Relaxed structures: NbNiSi

Films of NbNiSi with (110) faces were cut to different thicknesses. Each has the bulk's composition, and bare surfaces. Indices refer to the conventional cell of the ordered crystal (F-43m). The in-plane lattice was held at the bulk's, and all atoms relaxed.

The (110) surface of NbNiSi (F-43m), 3.9 Å film, relaxed in LDA (GPAW):
6
Lattice="5.5679 0 0 0 3.9371 0 0 0 14.9685" pbc="T T F"
Si 1.369 0 6.5
Ni 2.773 1.969 6.493
Nb 4.21 0 6.631
Nb 1.426 1.969 8.338
Ni 5.557 0 8.476
Si 4.153 1.969 8.469

The (110) surface of NbNiSi (F-43m), 5.9 Å film, relaxed in LDA (GPAW):
9
Lattice="5.5679 0 0 0 3.9371 0 0 0 16.9371" pbc="T T F"
Si 1.374 0 6.43
Nb 4.202 0 6.546
Ni 2.81 1.969 6.605
Ni 5.528 0 8.469
Nb 1.378 1.969 8.469
Si 4.162 1.969 8.469
Ni 2.81 1.969 10.332
Nb 4.202 0 10.391
Si 1.374 0 10.507

The (110) surface of NbNiSi (F-43m), 7.9 Å film, relaxed in LDA (GPAW):
12
Lattice="5.5679 0 0 0 3.9371 0 0 0 18.9056" pbc="T T F"
Si 1.37 0 6.395
Nb 4.239 0 6.532
Ni 2.813 1.969 6.602
Nb 1.365 1.969 8.436
Si 4.159 1.969 8.444
Ni 5.541 0 8.512
Ni 2.757 1.969 10.393
Si 1.375 0 10.461
Nb 4.149 0 10.469
Ni 0.03 0 12.304
Nb 1.455 1.969 12.373
Si 4.154 1.969 12.511

The (110) surface of NbNiSi (F-43m), 9.8 Å film, relaxed in LDA (GPAW):
15
Lattice="5.5679 0 0 0 3.9371 0 0 0 20.8742" pbc="T T F"
Si 1.366 0 6.398
Nb 4.236 0 6.545
Ni 2.815 1.969 6.602
Nb 1.387 1.969 8.44
Si 4.181 1.969 8.432
Ni 5.55 0 8.508
Si 1.362 0 10.437
Nb 4.127 0 10.437
Ni 2.767 1.969 10.437
Ni 5.55 0 12.367
Nb 1.387 1.969 12.434
Si 4.181 1.969 12.442
Nb 4.236 0 14.329
Ni 2.815 1.969 14.272
Si 1.366 0 14.476
